Relaxed structures: Sb2Se2Te

Sheets with different numbers of (0001) layers were taken from layered Sb2Se2Te, stacked as in the bulk. Indices refer to the conventional cell of the ordered crystal (R-3m). Each sheet stands free in vacuum, and its atoms and in-plane lattice relaxed.

A sheet of Sb2Se2Te (R-3m), 1 layer, relaxed in r2SCAN+D3(BJ) (VASP):
5
Lattice="4.0955 0 0 -2.0477 3.5468 0 0 0 20.1236" pbc="T T F"
Se 0 2.365 6.49
Sb 2.048 1.182 7.993
Te 0 0 10.062
Sb 0 2.365 12.131
Se 2.048 1.182 13.634

A sheet of Sb2Se2Te (R-3m), 1 layer, relaxed in r2SCAN+D4 (VASP):
5
Lattice="4.1004 0 0 -2.0502 3.5511 0 0 0 20.1236" pbc="T T F"
Se 0 2.367 6.491
Sb 2.05 1.184 7.992
Te 0 0 10.062
Sb 0 2.367 12.132
Se 2.05 1.184 13.633

A sheet of Sb2Se2Te (R-3m), 2 layers, relaxed in r2SCAN+D3(BJ) (VASP):
10
Lattice="4.1036 0 0 -2.0518 3.5539 0 0 0 29.6395" pbc="T T F"
Se 0 2.369 6.335
Sb 2.052 1.185 7.83
Te 0 0 9.897
Sb 0 2.369 11.956
Se 2.052 1.185 13.461
Se 0 0 16.178
Sb 0 2.369 17.683
Te 2.052 1.185 19.742
Sb 0 0 21.809
Se 0 2.369 23.304

A sheet of Sb2Se2Te (R-3m), 2 layers, relaxed in r2SCAN+D4 (VASP):
10
Lattice="4.1091 0 0 -2.0545 3.5586 0 0 0 29.6395" pbc="T T F"
Se 0 2.372 6.304
Sb 2.055 1.186 7.797
Te 0 0 9.866
Sb 0 2.372 11.928
Se 2.055 1.186 13.432
Se 0 0 16.208
Sb 0 2.372 17.712
Te 2.055 1.186 19.774
Sb 0 0 21.842
Se 0 2.372 23.335
